Relaxed structures: La4SeS3O4

Hydrostatic pressure was applied to La4SeS3O4. The atoms and the lattice relaxed at each pressure.

La4SeS3O4 (Cm), relaxed in r2SCAN (VASP):
{"group": "Cm", "cell": {"a": 5.98, "b": 13.342, "c": 5.975, "beta": 90.01}, "sites": [["La", "4b", 0.4944, 0.3374, 0.4976], ["La", "4b", 0.4996, 0.1626, 0.9958], ["O", "4b", 0.2406, 0.2502, 0.2466], ["O", "4b", 0.2525, 0.2496, 0.7465], ["S", "2a", 0.1276, 0, 0.8791], ["S", "2a", 0.1415, 0.5, 0.6423], ["S", "2a", 0.3789, 0.5, 0.1279], ["Se", "2a", 0.3779, 0, 0.3776]]}

La4SeS3O4 (Cm), at 2 GPa, relaxed in r2SCAN (VASP):
{"group": "Cm", "cell": {"a": 5.943, "b": 13.222, "c": 5.939, "beta": 90.03}, "sites": [["La", "4b", 0.4945, 0.338, 0.4976], ["La", "4b", 0.4995, 0.1619, 0.9957], ["O", "4b", 0.2409, 0.2501, 0.2465], ["O", "4b", 0.2522, 0.2495, 0.7465], ["S", "2a", 0.1276, 0, 0.8785], ["S", "2a", 0.1423, 0.5, 0.643], ["S", "2a", 0.3783, 0.5, 0.1282], ["Se", "2a", 0.3778, 0, 0.3778]]}

La4SeS3O4 (Cm), at 2 GPa, relaxed in PBEsol (VASP):
{"group": "Cm", "cell": {"a": 5.866, "b": 13.129, "c": 5.863, "beta": 90.08}, "sites": [["La", "4b", 0.4941, 0.3387, 0.4976], ["La", "4b", 0.4995, 0.1613, 0.9956], ["O", "4b", 0.2419, 0.2498, 0.2463], ["O", "4b", 0.2509, 0.2495, 0.7463], ["S", "2a", 0.1298, 0, 0.8758], ["S", "2a", 0.1458, 0.5, 0.6467], ["S", "2a", 0.3756, 0.5, 0.1299], ["Se", "2a", 0.376, 0, 0.3759]]}

La4SeS3O4 (Cm), at 4 GPa, relaxed in r2SCAN (VASP):
{"group": "Cm", "cell": {"a": 5.911, "b": 13.116, "c": 5.907, "beta": 90.04}, "sites": [["La", "4b", 0.4944, 0.3385, 0.4976], ["La", "4b", 0.4995, 0.1614, 0.9957], ["O", "4b", 0.2411, 0.25, 0.2465], ["O", "4b", 0.252, 0.2495, 0.7465], ["S", "2a", 0.1277, 0, 0.8778], ["S", "2a", 0.1429, 0.5, 0.6435], ["S", "2a", 0.3778, 0.5, 0.1282], ["Se", "2a", 0.3777, 0, 0.3777]]}

La4SeS3O4 (Cm), at 4 GPa, relaxed in PBEsol (VASP):
{"group": "Cm", "cell": {"a": 5.834, "b": 13.026, "c": 5.832, "beta": 90.1}, "sites": [["La", "4b", 0.4941, 0.3392, 0.4976], ["La", "4b", 0.4995, 0.1608, 0.9956], ["O", "4b", 0.242, 0.2497, 0.2463], ["O", "4b", 0.2507, 0.2495, 0.7463], ["S", "2a", 0.1298, 0, 0.8751], ["S", "2a", 0.1465, 0.5, 0.6474], ["S", "2a", 0.375, 0.5, 0.1299], ["Se", "2a", 0.3761, 0, 0.376]]}

La4SeS3O4 (Cm), at 6 GPa, relaxed in r2SCAN (VASP):
{"group": "Cm", "cell": {"a": 5.881, "b": 13.017, "c": 5.877, "beta": 90.06}, "sites": [["La", "4b", 0.4944, 0.339, 0.4978], ["La", "4b", 0.4997, 0.161, 0.9958], ["O", "4b", 0.2413, 0.2498, 0.2465], ["O", "4b", 0.2518, 0.2494, 0.7465], ["S", "2a", 0.1277, 0, 0.8771], ["S", "2a", 0.1432, 0.5, 0.6438], ["S", "2a", 0.3773, 0.5, 0.1281], ["Se", "2a", 0.3775, 0, 0.3776]]}

La4SeS3O4 (Cm), at 6 GPa, relaxed in PBEsol (VASP):
{"group": "Cm", "cell": {"a": 5.805, "b": 12.931, "c": 5.803, "beta": 90.12}, "sites": [["La", "4b", 0.494, 0.3397, 0.4976], ["La", "4b", 0.4995, 0.1603, 0.9955], ["O", "4b", 0.2421, 0.2496, 0.2462], ["O", "4b", 0.2505, 0.2494, 0.7463], ["S", "2a", 0.1299, 0, 0.8745], ["S", "2a", 0.1472, 0.5, 0.6479], ["S", "2a", 0.3746, 0.5, 0.13], ["Se", "2a", 0.3761, 0, 0.3762]]}
